Relaxed structures: Mg14NiSn

One point defect at a time was put into Mg14NiSn: Mg vacancy (site 1 of 7); Mg vacancy (site 2 of 7). The perfect cell has 32 atoms. Its lattice was held, and the atoms relaxed.

Mg14NiSn (Amm2), relaxed in r2SCAN:
{"group": "Amm2", "cell": {"a": 9.982, "b": 6.313, "c": 10.793}, "sites": [["Mg", "2a", 0, 0, 0.4979], ["Mg", "2a", 0, 0, 0.9993], ["Mg", "4c", 0.2462, 0, 0.6682], ["Mg", "4c", 0.2587, 0, 0.1632], ["Mg", "4d", 0, 0.2475, 0.2517], ["Mg", "4e", 0.5, 0.2494, 0.2412], ["Mg", "8f", 0.2667, 0.239, 0.9198], ["Ni", "2b", 0.5, 0, 0.0092], ["Sn", "2b", 0.5, 0, 0.5015]]}

A neutral Mg vacancy (site 1 of 7) in Mg14NiSn (Amm2), 32-atom cell, relaxed in r2SCAN:
{"group": "Pmm2", "cell": {"a": 6.313, "b": 9.982, "c": 10.793}, "sites": [["Mg", "1a", 0, 0, 0.4967], ["Mg", "1c", 0.5, 0, 0.0003], ["Mg", "1c", 0.5, 0, 0.4993], ["Mg", "2e", 0.2468, 0, 0.2481], ["Mg", "2e", 0.2494, 0, 0.7561], ["Mg", "2f", 0.2465, 0.5, 0.2372], ["Mg", "2f", 0.2514, 0.5, 0.7416], ["Mg", "2g", 0, 0.2452, 0.6685], ["Mg", "2g", 0, 0.2539, 0.1618], ["Mg", "2h", 0.5, 0.2465, 0.1673], ["Mg", "2h", 0.5, 0.2575, 0.6641], ["Mg", "4i", 0.2389, 0.2647, 0.9211], ["Mg", "4i", 0.2607, 0.2673, 0.4197], ["Ni", "1b", 0, 0.5, 0.0087], ["Ni", "1d", 0.5, 0.5, 0.5146], ["Sn", "1b", 0, 0.5, 0.5017], ["Sn", "1d", 0.5, 0.5, 0.9979]]}

A neutral Mg vacancy (site 2 of 7) in Mg14NiSn (Amm2), 32-atom cell, relaxed in r2SCAN:
{"group": "Pmm2", "cell": {"a": 6.313, "b": 9.982, "c": 10.793}, "sites": [["Mg", "1a", 0, 0, 0.0002], ["Mg", "1c", 0.5, 0, 0.5038], ["Mg", "1c", 0.5, 0, 0.9999], ["Mg", "2e", 0.2449, 0, 0.2582], ["Mg", "2e", 0.2533, 0, 0.752], ["Mg", "2f", 0.2496, 0.5, 0.2403], ["Mg", "2f", 0.2507, 0.5, 0.7368], ["Mg", "2g", 0, 0.2387, 0.6618], ["Mg", "2g", 0, 0.2568, 0.1643], ["Mg", "2h", 0.5, 0.2449, 0.1685], ["Mg", "2h", 0.5, 0.2575, 0.6626], ["Mg", "4i", 0.2388, 0.2675, 0.919], ["Mg", "4i", 0.2616, 0.2666, 0.4202], ["Ni", "1b", 0, 0.5, 0.0155], ["Ni", "1d", 0.5, 0.5, 0.5081], ["Sn", "1b", 0, 0.5, 0.4987], ["Sn", "1d", 0.5, 0.5, 0.0012]]}
